Relaxed structures: In7Te10

In In7Te10, one Te atom in 20 (site 5 of 5) was replaced by Mg, Ti or Ge. All runs used one cell of 34 atoms, in which the atoms and the lattice relaxed.

Ge substituting for Te (site 5 of 5) in In7Te10 (R32), 1 in 20, relaxed in r2SCAN:
34
Lattice="7.7947 4.46 6.4558 -7.6975 4.273 6.4718 -0.1174 -8.6415 6.399" pbc="T T T"
In -0.489 -0.158 1.243
In 0.399 2.427 5.249
Te 0.693 -3.921 5.3
In 1.99 -1.399 5.344
Te -3.96 1.436 5.262
In -2.396 -0.953 5.414
Te 3.29 2.588 5.378
Te 4.49 -0.824 6.352
Te -3.2 -3.297 6.628
Te -0.052 0.015 6.708
In 1.366 -4.626 8.046
In -4.772 1.327 8.005
In 3.304 3.302 8.119
Ge 0.121 -6.746 9.055
Te -5.464 3.992 9.116
Te 5.79 2.472 9.203
Te 1.345 -2.285 9.529
Te -2.842 0.29 9.641
Te 1.371 2.234 9.737
Te -0.628 6.193 10.193
Te 5.758 -2.318 10.267
Te -5.324 -3.683 10.375
In 3.248 -3.249 11.24
In -4.608 -1.076 11.255
In 1.355 4.499 11.274
Te -1.349 -4.241 12.662
Te 0.044 0.186 12.809
In 0.292 -2.425 13.928
Te -3.678 -1.356 13.933
Te 3.143 -2.507 14.023
In -2.371 1.129 14.031
In 2.096 1.643 14.126
Te 0.72 4.155 14.052
In -0.133 0.044 17.792

Ge substituting for Te (site 5 of 5) in In7Te10 (R32), 1 in 20, relaxed in PBEsol:
34
Lattice="7.5304 4.3498 6.3255 -7.4676 4.1634 6.3815 -0.1325 -8.4324 6.2959" pbc="T T T"
In -0.507 -0.285 1.188
Te 0.627 -3.801 5.135
Te -3.844 1.4 5.137
In 0.292 2.376 5.135
In 1.955 -1.308 5.233
Te 3.181 2.524 5.214
In -2.306 -0.983 5.341
Te 4.438 -0.665 6.224
Te -3.002 -3.357 6.552
Te -0.046 0.037 6.699
In 1.19 -4.454 7.908
In -4.605 1.336 7.892
In 3.163 3.145 7.968
Ge -0.052 -6.596 8.863
Te -5.276 4.014 8.959
Te 5.605 2.224 9.064
Te 1.246 -2.083 9.344
Te -2.653 0.322 9.525
Te 1.236 2.045 9.578
Te -0.778 5.982 9.992
Te 5.622 -2.133 10.122
Te -5.071 -3.694 10.243
In 3.12 -3.098 11.059
In -4.43 -1.067 11.104
In 1.221 4.328 11.091
Te -1.496 -4.072 12.352
Te 0.014 0.18 12.503
In 0.212 -2.384 13.686
Te -3.606 -1.322 13.81
In -2.307 1.158 13.835
Te 3.049 -2.448 13.86
In 2.048 1.552 13.897
Te 0.636 4.03 13.876
In -0.158 -0.006 17.458

Ge substituting for Te (site 5 of 5) in In7Te10 (R32), 1 in 20, relaxed in HSE06:
34
Lattice="7.8809 4.4763 6.476 -7.7455 4.2687 6.4608 -0.117 -8.6477 6.3994" pbc="T T T"
In -0.48 -0.115 1.251
Te 0.715 -3.943 5.34
Te -4.005 1.456 5.276
In 0.455 2.417 5.296
In 1.989 -1.422 5.384
In -2.426 -0.915 5.429
Te 3.336 2.566 5.427
Te 4.496 -0.858 6.367
Te -3.27 -3.258 6.6
Te -0.061 0.002 6.72
In -4.846 1.337 8.002
In 1.458 -4.671 8.054
In 3.373 3.33 8.146
Ge 0.198 -6.766 9.095
Te 5.867 2.553 9.231
Te -5.495 3.976 9.161
Te 1.415 -2.338 9.527
Te -2.913 0.297 9.616
Te 1.444 2.272 9.76
Te -0.56 6.223 10.191
Te -5.396 -3.67 10.328
Te 5.797 -2.365 10.258
In 3.301 -3.294 11.244
In -4.651 -1.086 11.224
In 1.412 4.537 11.279
Te -1.281 -4.239 12.671
Te 0.068 0.201 12.818
In 0.34 -2.408 13.923
Te -3.657 -1.392 13.871
Te 3.179 -2.504 14.003
In -2.376 1.099 14.009
Te 0.747 4.187 14.041
In 2.113 1.68 14.109
In -0.097 0.063 17.795
